Relaxed structures from a DFT study of Ge on P's site in BP (F-43m)

They can include metastable forms and reference structures, such as a clean host or a free molecule. Learned potentials proposed many of the starting structures, and made any amorphous part.

A periodic cell (B27GeP26, charge -1), relaxed in r2SCAN:
54
Lattice="-6.8043 0 6.8043 0 6.8043 6.8043 -6.8043 6.8043 0" pbc="T T T"
B -4.534 2.27 2.271
B -0.042 2.315 2.317
B -6.801 4.542 2.272
B -9.064 6.806 2.272
B -4.488 6.759 2.316
P -3.397 3.406 3.396
P -5.652 5.67 3.398
P -7.938 7.955 3.4
B -6.8 2.267 4.548
B -9.07 4.538 4.543
B -4.546 4.538 4.537
B -11.339 6.809 4.547
B -6.801 6.805 4.535
B -9.07 9.063 4.538
P -5.652 3.404 5.665
P -7.934 5.672 5.67
P -3.398 5.671 5.66
P -5.667 7.94 5.662
P -10.202 7.954 5.664
P -7.936 10.209 5.661
B -9.064 2.269 6.809
B -4.488 2.314 6.763
B -11.34 4.547 6.809
B -6.799 4.53 6.811
B -9.076 6.807 6.81
B -4.533 6.805 6.807
B -0.041 6.76 6.761
B -6.802 9.074 6.807
B -9.07 11.342 6.816
P -7.935 3.402 7.95
P -10.204 5.673 7.949
P -5.667 5.669 7.934
Ge -12.472 7.939 7.931
P -7.938 7.941 7.933
P -3.397 7.94 7.934
P -10.2 10.213 7.919
P -5.668 10.211 7.932
P -7.939 12.471 7.919
B -9.07 4.538 9.06
B -6.802 6.806 9.075
B -9.074 9.075 9.076
B -11.338 11.337 9.077
P -7.937 5.669 10.2
P -10.202 7.925 10.203
P -5.667 7.94 10.204
P -12.487 10.209 10.202
P -7.935 10.207 10.204
P -10.205 12.478 10.204
B -9.07 6.818 11.34
B -11.337 9.074 11.338
B -13.595 11.34 11.341
P -7.937 7.925 12.469
P -10.206 10.208 12.473
P -12.487 12.475 12.466

A periodic cell (B27GeP26, charge +1), relaxed in r2SCAN:
54
Lattice="-6.8043 0 6.8043 0 6.8043 6.8043 -6.8043 6.8043 0" pbc="T T T"
B -2.267 2.268 0.001
B -4.537 4.536 0.001
B -2.266 0.008 2.269
B -4.534 2.268 2.267
B -0.05 2.321 2.305
B -6.795 4.537 2.27
B -4.486 6.75 2.306
P -3.398 3.404 3.41
P -5.657 5.667 3.421
P -7.94 7.948 3.419
B -2.262 2.266 4.528
B -4.539 4.538 4.529
B -6.801 6.806 4.535
B -4.54 9.069 4.535
P -5.669 3.407 5.672
P -7.939 5.669 5.678
P -3.406 5.672 5.682
P -10.201 7.938 5.671
P -5.67 7.937 5.679
P -7.935 10.203 5.682
B -4.485 2.319 6.711
B -0.051 6.752 6.711
B -6.805 4.534 6.806
B -2.268 4.535 6.792
B -9.073 6.804 6.806
B -4.538 6.805 6.809
B -6.802 9.07 6.809
P -5.674 5.668 7.945
P -7.939 7.935 7.945
P -3.401 7.94 7.944
P -5.667 10.206 7.945
P -7.943 3.406 7.956
P -10.203 5.666 7.955
Ge -12.474 7.936 7.981
P -10.215 10.199 7.964
P -7.93 12.481 7.963
B -9.072 4.535 9.054
B -4.545 4.534 9.074
B -6.806 6.802 9.071
B -9.075 9.063 9.074
P -7.941 5.666 10.214
P -10.204 7.927 10.225
P -5.67 7.938 10.21
P -12.488 10.207 10.223
P -7.938 10.207 10.211
P -10.206 12.472 10.211
B -6.801 4.532 11.333
B -9.078 6.804 11.332
B -4.536 6.805 11.33
B -6.804 9.07 11.331
B -9.072 11.339 11.339
P -7.944 7.937 12.476
P -10.206 10.206 12.481
P -12.475 12.468 12.476

A periodic cell (B27GeP26, atomic moments summing to 0.7 μB), relaxed in r2SCAN:
54
Lattice="-6.8043 0 6.8043 0 6.8043 6.8043 -6.8043 6.8043 0" pbc="T T T"
B -2.262 0.004 2.265
B -4.533 2.269 2.264
B -0.047 2.316 2.305
B -6.798 4.538 2.265
B -4.487 6.752 2.305
P -3.397 3.404 3.396
P -5.655 5.668 3.403
P -7.939 7.95 3.404
B -4.541 4.538 4.528
B -6.801 6.805 4.53
B -9.067 9.066 4.527
P -5.661 3.406 5.661
P -7.936 5.67 5.667
P -3.401 5.672 5.666
P -10.199 7.945 5.661
P -5.668 7.938 5.665
P -7.934 10.205 5.666
B -4.489 2.314 6.728
B -0.046 6.754 6.728
B -9.067 2.268 6.802
B -11.339 4.541 6.802
B -6.802 4.532 6.802
B -2.267 4.534 6.798
B -9.075 6.804 6.802
B -4.535 6.804 6.803
B -6.802 9.071 6.803
P -7.938 3.404 7.946
P -10.202 5.668 7.946
P -5.67 5.668 7.932
P -7.939 7.936 7.932
P -3.399 7.939 7.932
P -10.209 10.203 7.936
P -5.666 10.207 7.931
P -7.934 12.476 7.936
Ge -12.474 7.936 7.953
B -9.069 4.536 9.053
B -4.54 4.532 9.07
B -6.803 6.804 9.067
B -9.074 9.067 9.069
P -7.937 5.668 10.201
P -10.203 7.925 10.206
P -5.668 7.938 10.2
P -12.487 10.206 10.206
P -7.937 10.206 10.201
P -10.205 12.473 10.2
B -9.074 6.811 11.33
B -4.534 6.805 11.335
B -11.341 9.07 11.333
B -6.801 9.071 11.335
B -13.599 11.337 11.331
B -9.071 11.34 11.337
P -7.94 7.931 12.465
P -10.206 10.205 12.471
P -12.479 12.471 12.465

A periodic cell (B64GeP63, charge +1), relaxed in r2SCAN:
128
Lattice="-9.0723 0 9.0723 0 9.0723 9.0723 -9.0723 9.0723 0" pbc="T T T"
B -2.263 0.004 2.26
B -0.051 2.349 2.316
B -6.804 4.537 2.266
B -9.068 6.81 2.264
B -6.751 9.029 2.318
P -3.403 3.398 3.397
P -5.669 5.664 3.4
P -7.923 7.922 3.409
P -10.203 10.201 3.398
B -2.271 2.277 4.538
B -9.071 4.538 4.533
B -4.537 4.539 4.536
B -11.338 6.809 4.532
B -6.805 6.798 4.542
B -9.065 9.075 4.529
P -5.675 3.397 5.668
P -7.94 5.669 5.668
P -3.402 5.666 5.667
P -10.203 7.937 5.665
P -5.668 7.933 5.671
P -12.474 10.194 5.668
P -7.937 10.204 5.666
P -10.206 12.471 5.671
B -6.809 0.002 6.806
B -9.072 2.27 6.804
B -4.533 2.276 6.798
B -11.341 4.54 6.802
B -2.269 4.541 6.805
B -6.807 4.551 6.792
B -13.609 6.807 6.803
B -9.073 6.808 6.802
B -4.533 6.809 6.805
B -11.339 9.073 6.803
B -6.804 9.075 6.801
B -9.071 11.34 6.802
P -7.934 3.406 7.931
P -10.208 5.668 7.936
P -5.673 5.668 7.937
P -12.477 7.935 7.938
P -7.939 7.938 7.934
P -3.401 7.938 7.937
P -14.747 10.2 7.941
P -10.205 10.204 7.936
P -5.67 10.204 7.934
P -12.475 12.468 7.94
P -7.938 12.47 7.935
P -10.205 14.737 7.937
B -6.753 2.348 9.018
B -0.051 9.029 9.015
B -11.338 2.27 9.071
B -13.609 4.538 9.071
B -9.073 4.544 9.072
B -4.527 4.551 9.072
B -15.878 6.809 9.074
B -11.341 6.808 9.071
B -6.806 6.811 9.071
B -2.273 6.799 9.074
B -13.613 9.073 9.076
B -9.073 9.074 9.071
B -4.536 9.076 9.071
B -11.34 11.339 9.072
B -6.803 11.342 9.07
B -9.07 13.607 9.072
P -10.215 3.407 10.212
P -12.475 5.668 10.203
P -7.94 5.668 10.204
P -14.734 7.922 10.219
P -10.208 7.937 10.205
P -5.672 7.939 10.204
Ge -17.009 10.182 10.209
P -12.478 10.203 10.206
P -7.938 10.204 10.203
P -3.4 10.204 10.202
P -14.738 12.478 10.2
P -10.205 12.469 10.205
P -5.669 12.471 10.205
P -12.476 14.739 10.207
P -7.937 14.738 10.204
P -10.213 16.995 10.192
B -6.806 4.544 11.338
B -11.351 4.553 11.337
B -13.602 6.798 11.337
B -9.074 6.809 11.339
B -4.537 6.809 11.338
B -11.341 9.075 11.339
B -6.806 9.075 11.339
B -13.612 11.339 11.338
B -9.071 11.341 11.34
B -4.535 11.341 11.337
B -11.338 13.609 11.339
P -10.209 5.669 12.473
P -12.475 7.935 12.473
P -7.941 7.936 12.472
P -14.735 10.188 12.481
P -10.208 10.204 12.472
P -5.67 10.205 12.471
P -17.019 12.479 12.48
P -12.477 12.47 12.471
P -7.937 12.472 12.471
P -14.744 14.74 12.472
P -10.205 14.74 12.471
P -12.472 17.009 12.47
B -9.072 4.552 13.617
B -11.34 6.812 13.609
B -6.805 6.809 13.607
B -13.601 9.08 13.616
B -9.072 9.077 13.606
B -4.537 9.075 13.605
B -15.878 11.34 13.602
B -11.341 11.343 13.607
B -6.806 11.339 13.606
B -13.61 13.61 13.606
P -10.206 7.938 14.741
P -12.476 10.203 14.74
P -7.94 10.204 14.743
P -14.745 12.469 14.737
P -10.207 12.473 14.741
P -17.008 14.738 14.739
P -12.475 14.74 14.737
P -14.743 17.007 14.741
B -9.069 6.799 15.867
B -11.348 9.083 15.866
B -13.608 11.344 15.875
B -15.875 13.61 15.876
P -10.215 10.192 17.001
P -12.473 12.472 17.009
P -14.743 14.74 17.009
P -17.023 16.993 17.001

A periodic cell (B64GeP63, atomic moments summing to 0.7 μB), relaxed in r2SCAN:
128
Lattice="-9.0723 0 9.0723 0 9.0723 9.0723 -9.0723 9.0723 0" pbc="T T T"
B -2.265 2.267 0.002
B -4.534 4.537 0.001
B -6.805 6.808 0.003
B -2.265 0.003 2.264
B -0.051 2.336 2.319
B -9.067 6.807 2.267
B -4.529 6.797 2.266
B -6.752 9.025 2.321
P -3.403 3.401 3.401
P -5.67 5.666 3.403
P -7.923 7.927 3.412
P -10.207 10.208 3.405
B -4.536 0 4.537
B -6.803 2.268 4.536
B -2.273 2.27 4.541
B -9.072 4.537 4.537
B -4.534 4.538 4.537
B -11.34 6.804 4.535
B -6.808 6.796 4.543
B -2.268 6.807 4.537
B -9.068 9.072 4.534
B -6.806 11.338 4.535
P -5.671 3.402 5.671
P -7.934 5.668 5.672
P -3.402 5.669 5.675
P -10.206 7.936 5.67
P -5.671 7.939 5.67
P -12.476 10.203 5.672
P -7.939 10.206 5.67
P -10.203 12.473 5.67
B -6.809 0.002 6.809
B -9.069 2.266 6.808
B -4.531 2.271 6.802
B -11.34 4.536 6.804
B -6.807 4.547 6.798
B -13.609 6.805 6.805
B -9.071 6.803 6.802
B -4.538 6.809 6.806
B -11.341 9.072 6.804
B -6.805 9.073 6.805
B -9.071 11.339 6.806
B -11.338 13.608 6.806
P -7.93 3.408 7.934
P -10.206 5.671 7.938
P -5.669 5.669 7.942
P -12.476 7.938 7.94
P -7.939 7.937 7.939
P -3.401 7.937 7.941
P -14.742 10.208 7.94
P -10.208 10.206 7.939
P -5.67 10.205 7.938
P -12.475 12.476 7.944
P -7.939 12.475 7.938
P -10.208 14.741 7.941
B -6.755 2.335 9.023
B -0.05 9.028 9.022
B -9.073 4.539 9.074
B -11.342 6.804 9.073
B -6.805 6.806 9.073
B -13.612 9.072 9.078
B -9.072 9.073 9.071
B -4.536 9.073 9.073
B -11.341 11.339 9.074
B -6.805 11.34 9.071
B -13.602 13.618 9.082
B -9.071 13.608 9.073
B -11.342 15.874 9.08
P -10.213 3.409 10.217
P -12.474 5.67 10.21
P -7.941 5.669 10.207
P -14.735 7.926 10.223
P -10.207 7.938 10.206
P -5.669 7.937 10.206
Ge -17.011 10.188 10.206
P -12.476 10.204 10.208
P -7.939 10.206 10.206
P -3.401 10.207 10.207
P -14.74 12.477 10.2
P -10.208 12.475 10.206
P -5.67 12.473 10.205
P -12.474 14.743 10.202
P -7.936 14.741 10.207
P -10.21 17.002 10.196
B -11.349 4.548 11.338
B -6.807 4.539 11.341
B -9.072 6.808 11.341
B -11.339 9.073 11.341
B -6.803 9.072 11.339
B -13.611 11.337 11.339
B -9.073 11.341 11.339
B -4.537 11.34 11.34
B -11.342 13.61 11.34
B -6.804 13.606 11.341
B -13.606 15.876 11.34
P -10.206 5.671 12.475
P -12.475 7.939 12.476
P -7.938 7.939 12.476
P -14.737 10.192 12.483
P -10.207 10.206 12.476
P -5.67 10.205 12.475
P -17.021 12.479 12.482
P -12.477 12.472 12.473
P -7.939 12.473 12.476
P -14.744 14.742 12.474
P -10.205 14.742 12.473
P -12.473 17.01 12.473
B -6.804 6.805 13.61
B -13.601 9.081 13.616
B -9.072 9.073 13.609
B -11.341 11.34 13.61
B -18.139 13.621 13.617
B -13.609 13.609 13.607
P -10.207 7.938 14.744
P -12.473 10.2 14.744
P -7.939 10.206 14.744
P -14.744 12.473 14.741
P -10.205 12.472 14.746
P -17.015 14.745 14.745
P -12.475 14.741 14.743
P -14.745 17.011 14.746
B -11.347 9.079 15.872
B -13.607 11.34 15.875
B -15.878 13.61 15.875
B -18.141 15.872 15.873
P -10.213 10.194 17.005
P -12.473 12.472 17.011
P -14.744 14.741 17.012
P -17.024 17 17.006

A periodic cell (B64GeP63, charge -1), relaxed in r2SCAN:
128
Lattice="-9.0723 0 9.0723 0 9.0723 9.0723 -9.0723 9.0723 0" pbc="T T T"
B -4.535 2.268 2.268
B -0.049 2.318 2.318
B -6.805 4.537 2.268
B -9.071 6.811 2.267
B -6.756 9.025 2.317
B -11.334 9.074 2.267
P -3.401 3.402 3.403
P -5.67 5.67 3.403
P -7.922 7.933 3.407
P -10.211 10.221 3.407
B -6.805 2.268 4.537
B -9.073 4.538 4.538
B -4.537 4.535 4.536
B -11.34 6.805 4.537
B -6.811 6.798 4.544
B -13.607 9.072 4.538
B -9.07 9.074 4.531
B -11.347 11.334 4.543
P -5.67 3.402 5.671
P -7.935 5.669 5.671
P -3.402 5.67 5.671
P -10.204 7.94 5.668
P -5.67 7.937 5.67
P -12.475 10.209 5.671
P -7.938 10.206 5.667
P -10.207 12.474 5.67
B -9.071 2.267 6.811
B -11.34 4.536 6.806
B -6.811 4.543 6.799
B -13.609 6.805 6.806
B -9.073 6.803 6.804
B -4.537 6.806 6.806
B -15.879 9.075 6.811
B -11.342 9.072 6.804
B -6.805 9.073 6.804
B -13.602 11.334 6.799
B -9.072 11.34 6.804
B -11.34 13.608 6.806
P -7.923 3.406 7.934
P -10.204 5.667 7.941
P -5.67 5.669 7.939
P -12.477 7.94 7.941
P -7.938 7.937 7.938
P -3.401 7.937 7.939
P -14.738 10.221 7.935
P -10.207 10.206 7.938
P -5.669 10.206 7.938
P -12.475 12.474 7.938
P -7.938 12.475 7.938
P -10.207 14.743 7.938
B -6.756 2.317 9.025
B -0.048 9.025 9.025
B -11.334 2.267 9.075
B -13.607 4.538 9.072
B -9.071 4.53 9.075
B -15.878 6.811 9.075
B -11.342 6.803 9.072
B -6.805 6.804 9.074
B -13.615 9.075 9.075
B -9.073 9.072 9.072
B -4.535 9.074 9.074
B -11.341 11.34 9.074
B -6.804 11.342 9.072
B -13.602 13.615 9.08
B -9.071 13.609 9.074
B -11.347 15.871 9.08
P -10.211 3.406 10.223
P -12.474 5.67 10.21
P -7.938 5.666 10.207
P -14.738 7.934 10.223
P -10.207 7.937 10.207
P -5.669 7.937 10.207
Ge -17.011 10.206 10.208
P -12.478 10.206 10.207
P -7.938 10.206 10.206
P -3.398 10.206 10.207
P -14.738 12.479 10.191
P -10.207 12.475 10.207
P -5.669 12.475 10.207
P -12.474 14.742 10.204
P -7.938 14.746 10.207
P -10.211 17.006 10.191
B -11.347 4.543 11.335
B -13.602 6.798 11.335
B -9.071 6.804 11.341
B -11.341 9.073 11.341
B -6.804 9.072 11.341
B -13.615 11.339 11.34
B -9.073 11.341 11.341
B -15.878 13.603 11.34
B -11.342 13.61 11.342
B -13.607 15.876 11.342
P -10.206 5.669 12.475
P -12.475 7.937 12.476
P -7.938 7.937 12.476
P -14.737 10.19 12.48
P -10.207 10.206 12.476
P -5.669 10.206 12.475
P -17.026 12.479 12.48
P -12.477 12.472 12.473
P -7.939 12.475 12.476
P -14.745 14.74 12.473
P -10.204 14.745 12.472
P -12.472 17.013 12.473
B -11.339 6.805 13.608
B -13.602 9.079 13.616
B -9.072 9.073 13.61
B -15.878 11.339 13.603
B -11.342 11.342 13.611
B -18.138 13.615 13.616
B -13.609 13.608 13.609
B -15.876 15.876 13.61
P -10.207 7.938 14.744
P -12.474 10.203 14.743
P -7.938 10.206 14.746
P -14.745 12.472 14.74
P -10.204 12.472 14.746
P -17.014 14.743 14.743
P -12.474 14.742 14.743
P -14.745 17.013 14.746
B -11.347 9.079 15.871
B -13.607 11.342 15.876
B -15.876 13.611 15.876
B -18.138 15.871 15.871
P -10.211 10.19 17.007
P -12.471 12.472 17.013
P -14.745 14.745 17.014
P -17.026 17.006 17.007

A periodic cell (B27GeP26, charge +1), relaxed in HSE06:
54
Lattice="-6.8043 0 6.8043 0 6.8043 6.8043 -6.8043 6.8043 0" pbc="T T T"
B -2.267 2.268 0.003
B -4.534 4.537 0.003
B -2.267 0.01 2.271
B -4.535 2.268 2.267
B -0.048 2.32 2.304
B -6.794 4.535 2.271
B -4.488 6.751 2.303
P -3.401 3.403 3.408
P -5.657 5.668 3.419
P -7.94 7.947 3.421
B -2.261 2.269 4.526
B -9.073 4.536 4.537
B -4.537 4.54 4.528
B -6.8 6.806 4.537
B -2.275 6.802 4.527
B -4.54 9.068 4.537
P -5.672 3.41 5.669
P -7.938 5.67 5.676
P -3.407 5.674 5.684
P -10.198 7.935 5.669
P -5.67 7.938 5.68
P -7.933 10.2 5.684
B -4.486 2.318 6.701
B -0.05 6.752 6.701
B -6.805 4.535 6.807
B -2.268 4.535 6.788
B -9.074 6.802 6.807
B -4.539 6.806 6.811
B -6.802 9.069 6.813
P -5.674 5.669 7.944
P -7.94 7.933 7.943
P -3.402 7.941 7.943
P -5.665 10.206 7.943
P -7.943 3.406 7.955
P -10.201 5.664 7.957
Ge -12.475 7.938 7.998
P -10.218 10.194 7.971
P -7.926 12.485 7.971
B -9.072 4.534 9.057
B -4.547 4.536 9.075
B -6.806 6.803 9.072
B -9.073 9.061 9.075
P -7.941 5.668 10.212
P -10.204 7.927 10.224
P -5.67 7.937 10.208
P -12.487 10.207 10.225
P -7.939 10.208 10.212
P -10.206 12.472 10.211
B -6.805 4.532 11.332
B -4.537 6.805 11.329
B -6.804 9.07 11.328
P -7.946 7.94 12.473
P -10.206 10.205 12.48
P -12.473 12.465 12.473

A periodic cell (B27GeP26, net moment 1 μB), relaxed in HSE06:
54
Lattice="-6.8043 0 6.8043 0 6.8043 6.8043 -6.8043 6.8043 0" pbc="T T T"
B -2.264 0.007 2.266
B -4.533 2.268 2.264
B -0.044 2.317 2.304
B -6.795 4.538 2.266
B -4.488 6.755 2.304
P -3.399 3.403 3.395
P -5.654 5.668 3.404
P -7.938 7.95 3.403
B -2.263 2.263 4.527
B -4.54 4.537 4.527
B -6.8 6.806 4.53
P -5.665 3.407 5.658
P -7.936 5.67 5.665
P -3.404 5.672 5.666
P -10.2 7.94 5.658
P -5.668 7.937 5.665
P -7.934 10.202 5.665
B -4.488 2.315 6.721
B -0.044 6.757 6.721
B -9.067 2.268 6.804
B -11.339 4.538 6.804
B -6.803 4.532 6.804
B -2.266 4.536 6.794
B -9.074 6.804 6.804
B -4.535 6.805 6.804
B -6.801 9.071 6.804
P -7.939 3.404 7.945
P -10.203 5.667 7.945
P -5.671 5.669 7.931
P -7.937 7.936 7.932
P -3.4 7.94 7.931
P -10.208 10.202 7.942
P -5.667 10.206 7.932
P -7.931 12.479 7.942
Ge -12.472 7.939 7.968
B -9.071 4.535 9.054
B -4.541 4.534 9.07
B -6.804 6.802 9.069
B -9.073 9.064 9.07
P -7.939 5.667 10.199
P -10.202 7.925 10.209
P -5.668 7.938 10.197
P -12.486 10.209 10.209
P -7.937 10.207 10.198
P -10.204 12.473 10.199
B -6.798 4.534 11.332
B -9.074 6.807 11.332
B -4.536 6.805 11.331
B -11.341 9.07 11.335
B -6.802 9.07 11.331
B -9.07 11.34 11.337
P -7.942 7.935 12.462
P -10.204 10.205 12.469
P -12.476 12.468 12.463

A periodic cell (B27GeP26, charge -1), relaxed in HSE06:
54
Lattice="-6.8043 0 6.8043 0 6.8043 6.8043 -6.8043 6.8043 0" pbc="T T T"
B -4.534 2.27 2.271
B -0.042 2.315 2.317
B -6.801 4.542 2.272
B -9.064 6.806 2.272
B -4.488 6.759 2.316
P -3.397 3.406 3.396
P -5.652 5.67 3.398
P -7.938 7.955 3.4
B -6.8 2.267 4.548
B -9.07 4.538 4.543
B -4.546 4.538 4.537
B -11.339 6.809 4.547
B -6.801 6.805 4.535
B -9.07 9.063 4.538
P -5.652 3.404 5.665
P -7.934 5.672 5.67
P -3.398 5.671 5.66
P -5.667 7.94 5.662
P -10.202 7.954 5.664
P -7.936 10.209 5.661
B -9.064 2.269 6.809
B -4.488 2.314 6.763
B -11.34 4.547 6.809
B -6.799 4.53 6.811
B -9.076 6.807 6.81
B -4.533 6.805 6.807
B -0.041 6.76 6.761
B -6.802 9.074 6.807
B -9.07 11.342 6.816
P -7.935 3.402 7.95
P -10.204 5.673 7.949
P -5.667 5.669 7.934
Ge -12.472 7.939 7.931
P -7.938 7.941 7.933
P -3.397 7.94 7.934
P -10.2 10.213 7.919
P -5.668 10.211 7.932
P -7.939 12.471 7.919
B -9.07 4.538 9.06
B -6.802 6.806 9.075
B -9.074 9.075 9.076
B -11.338 11.337 9.077
P -7.937 5.669 10.2
P -10.202 7.925 10.203
P -5.667 7.94 10.204
P -12.487 10.209 10.202
P -7.935 10.207 10.204
P -10.205 12.478 10.204
B -9.07 6.818 11.34
B -11.337 9.074 11.338
B -13.595 11.34 11.341
P -7.937 7.925 12.469
P -10.206 10.208 12.473
P -12.487 12.475 12.466

A periodic cell (B27GeP26, charge +1), relaxed in DD-RSH-CAM:
54
Lattice="-6.8043 0 6.8043 0 6.8043 6.8043 -6.8043 6.8043 0" pbc="T T T"
B -2.267 2.268 0.004
B -4.535 4.537 0.003
B -2.267 0.01 2.271
B -4.535 2.268 2.267
B -0.05 2.322 2.305
B -6.794 4.535 2.271
B -4.486 6.749 2.305
P -3.4 3.404 3.408
P -5.657 5.668 3.419
P -7.94 7.947 3.421
B -2.261 2.269 4.526
B -9.073 4.536 4.537
B -4.537 4.54 4.528
B -6.799 6.806 4.536
B -2.275 6.803 4.527
B -4.54 9.068 4.536
P -5.672 3.41 5.669
P -7.938 5.67 5.676
P -3.407 5.674 5.683
P -10.198 7.935 5.668
P -5.67 7.938 5.681
P -7.933 10.2 5.683
B -4.483 2.321 6.7
B -0.053 6.749 6.7
B -6.805 4.535 6.807
B -2.268 4.535 6.788
B -9.074 6.802 6.807
B -4.539 6.806 6.811
B -6.802 9.069 6.813
P -5.674 5.669 7.944
P -7.94 7.933 7.943
P -3.402 7.941 7.944
P -5.665 10.206 7.943
P -7.943 3.406 7.955
P -10.201 5.664 7.957
Ge -12.475 7.938 7.994
P -10.217 10.196 7.97
P -7.927 12.483 7.97
B -9.072 4.534 9.056
B -4.547 4.535 9.075
B -6.806 6.803 9.072
B -9.073 9.061 9.075
P -7.941 5.668 10.212
P -10.204 7.927 10.224
P -5.67 7.937 10.208
P -12.487 10.207 10.225
P -7.939 10.208 10.212
P -10.206 12.472 10.211
B -6.804 4.531 11.331
B -4.537 6.805 11.329
B -6.804 9.07 11.329
P -7.946 7.94 12.473
P -10.207 10.205 12.481
P -12.473 12.464 12.473

A periodic cell (B27GeP26, net moment 1 μB), relaxed in DD-RSH-CAM:
54
Lattice="-6.8043 0 6.8043 0 6.8043 6.8043 -6.8043 6.8043 0" pbc="T T T"
B -2.264 0.006 2.266
B -4.533 2.268 2.264
B -0.046 2.319 2.306
B -6.795 4.538 2.266
B -4.486 6.753 2.306
P -3.399 3.403 3.395
P -5.654 5.668 3.404
P -7.939 7.951 3.403
B -2.263 2.262 4.527
B -4.541 4.537 4.527
B -6.8 6.806 4.53
P -5.664 3.407 5.658
P -7.936 5.67 5.665
P -3.404 5.672 5.665
P -10.2 7.941 5.657
P -5.668 7.937 5.665
P -7.935 10.202 5.665
B -4.486 2.318 6.72
B -0.046 6.754 6.72
B -9.067 2.267 6.804
B -11.339 4.538 6.804
B -6.802 4.532 6.804
B -2.266 4.536 6.794
B -9.074 6.804 6.804
B -4.535 6.805 6.804
B -6.801 9.071 6.804
P -7.939 3.404 7.945
P -10.203 5.667 7.945
P -5.671 5.669 7.931
P -7.937 7.936 7.932
P -3.4 7.939 7.931
P -10.207 10.203 7.941
P -5.667 10.206 7.932
P -7.932 12.477 7.942
Ge -12.472 7.939 7.964
B -9.071 4.535 9.053
B -4.541 4.534 9.07
B -6.804 6.802 9.069
B -9.073 9.065 9.071
P -7.94 5.667 10.199
P -10.202 7.924 10.209
P -5.668 7.938 10.197
P -12.486 10.209 10.209
P -7.937 10.207 10.199
P -10.204 12.473 10.2
B -6.798 4.534 11.332
B -9.074 6.808 11.332
B -4.536 6.805 11.332
B -11.341 9.07 11.335
B -6.802 9.07 11.332
B -9.07 11.34 11.338
P -7.942 7.934 12.462
P -10.205 10.205 12.469
P -12.477 12.468 12.463

A periodic cell (B27GeP26, charge -1), relaxed in DD-RSH-CAM:
54
Lattice="-6.8043 0 6.8043 0 6.8043 6.8043 -6.8043 6.8043 0" pbc="T T T"
B -4.534 2.27 2.271
B -0.042 2.315 2.317
B -6.801 4.542 2.272
B -9.064 6.806 2.272
B -4.488 6.759 2.316
P -3.397 3.406 3.396
P -5.652 5.67 3.398
P -7.938 7.955 3.4
B -6.8 2.267 4.548
B -9.07 4.538 4.543
B -4.546 4.538 4.537
B -11.339 6.809 4.547
B -6.801 6.805 4.535
B -9.07 9.063 4.538
P -5.652 3.404 5.665
P -7.934 5.672 5.67
P -3.398 5.671 5.66
P -5.667 7.94 5.662
P -10.202 7.954 5.664
P -7.936 10.209 5.661
B -9.064 2.269 6.809
B -4.488 2.314 6.763
B -11.34 4.547 6.809
B -6.799 4.53 6.811
B -9.076 6.807 6.81
B -4.533 6.805 6.807
B -0.041 6.76 6.761
B -6.802 9.074 6.807
B -9.07 11.342 6.816
P -7.935 3.402 7.95
P -10.204 5.673 7.949
P -5.667 5.669 7.934
Ge -12.472 7.939 7.931
P -7.938 7.941 7.933
P -3.397 7.94 7.934
P -10.2 10.213 7.919
P -5.668 10.211 7.932
P -7.939 12.471 7.919
B -9.07 4.538 9.06
B -6.802 6.806 9.075
B -9.074 9.075 9.076
B -11.338 11.337 9.077
P -7.937 5.669 10.2
P -10.202 7.925 10.203
P -5.667 7.94 10.204
P -12.487 10.209 10.202
P -7.935 10.207 10.204
P -10.205 12.478 10.204
B -9.07 6.818 11.34
B -11.337 9.074 11.338
B -13.595 11.34 11.341
P -7.937 7.925 12.469
P -10.206 10.208 12.473
P -12.487 12.475 12.466
